PtN6H12O4 (C2/m)

This crystal was modelled from NiN6H12O4 (C2/m) by replacing Ni by Pt.

We optimised the atoms and lattice with plane-wave r2SCAN+rVV10 in VASP, keeping the symmetry. For comparison we relaxed it with rev-vdW-DF2 (VASP).

Computing times, on virtual CPUs of a shared AMD EPYC server
Method | k-points | One run
r2SCAN+rVV10 (VASP) | 6×6×7 | 5.2 min on 16 CPUs
rev-vdW-DF2 (VASP) | 6×6×7 | 2.6 min on 6 CPUs
One run is the wall time to compute the 23-atom cell from scratch, at fixed geometry with those k-points, plus any analysis of its bands, orbitals and charges, which differs between methods.

Spin-orbit coupling is left out of the properties listed below, though the crystal holds Pt. A review of the runs doubts the band gap, as a missing or small moment may come from starting with too little spin, or none.

The crystal is monoclinic, C2/m (No. 12), with a = 9.740 Å, b = 6.540 Å, c = 5.552 Å, β = 115.1°. Its sites are H 8j (0.116, 0.170, 0.472), 8j (0.148, 0.320, 0.255), 8j (0.475, 0.181, 0.258); N 4i (0.797, 0, 0.001), 8j (0.068, 0.229, 0.282); O 4i (0.328, 0, 0.221), 4i (0.217, 0, 0.770); Pt 2a (0, 0, 0).

Band gap (eV): r2SCAN+rVV10 gives 0.27, rev-vdW-DF2 gives 0.20
Formation energy (eV/atom): r2SCAN+rVV10 gives −0.376, rev-vdW-DF2 gives −0.354
Volume per atom (Å³): r2SCAN+rVV10 gives 6.96, rev-vdW-DF2 gives 7.18